Relaxed structures: Mg3Zn2O5

In Mg3Zn2O5, every Zn atom was replaced by Cd or Hg. Each began in the structure of Mg3Zn2O5, and the atoms and the lattice relaxed within its symmetry.

Mg3Cd2O5 (I4/mmm), relaxed in r2SCAN (VASP):
{"group": "I4/mmm", "cell": {"a": 3.161, "c": 22.209}, "sites": [["Cd", "4e", 0, 0, 0.1956], ["Mg", "2a", 0, 0, 0], ["Mg", "4e", 0, 0, 0.4079], ["O", "2b", 0, 0, 0.5], ["O", "4e", 0, 0, 0.0908], ["O", "4e", 0, 0, 0.3102]]}

Mg3Cd2O5 (I4/mmm), relaxed in PBEsol (VASP):
{"group": "I4/mmm", "cell": {"a": 3.159, "c": 22.21}, "sites": [["Cd", "4e", 0, 0, 0.196], ["Mg", "2a", 0, 0, 0], ["Mg", "4e", 0, 0, 0.4074], ["O", "2b", 0, 0, 0.5], ["O", "4e", 0, 0, 0.0913], ["O", "4e", 0, 0, 0.3096]]}

Mg3Hg2O5 (I4/mmm), unstable to distortion according to a learned potential, relaxed in PBEsol (VASP):
{"group": "I4/mmm", "cell": {"a": 3.172, "c": 23.454}, "sites": [["Hg", "4e", 0, 0, 0.1914], ["Mg", "2a", 0, 0, 0], ["Mg", "4e", 0, 0, 0.4125], ["O", "2b", 0, 0, 0.5], ["O", "4e", 0, 0, 0.0865], ["O", "4e", 0, 0, 0.3192]]}

Mg3Cd2O5 (I4/mmm), held on the lattice of Mg3Zn2O5, relaxed in r2SCAN (VASP):
{"group": "I4/mmm", "cell": {"a": 2.991, "c": 21.168}, "sites": [["Cd", "4e", 0, 0, 0.1979], ["Mg", "2a", 0, 0, 0], ["Mg", "4e", 0, 0, 0.4072], ["O", "2b", 0, 0, 0.5], ["O", "4e", 0, 0, 0.0918], ["O", "4e", 0, 0, 0.3112]]}

Mg3Cd2O5 (I4/mmm), held on the lattice of Mg3Zn2O5, relaxed in PBEsol (VASP):
{"group": "I4/mmm", "cell": {"a": 2.997, "c": 21.179}, "sites": [["Cd", "4e", 0, 0, 0.1981], ["Mg", "2a", 0, 0, 0], ["Mg", "4e", 0, 0, 0.4068], ["O", "2b", 0, 0, 0.5], ["O", "4e", 0, 0, 0.0921], ["O", "4e", 0, 0, 0.3107]]}
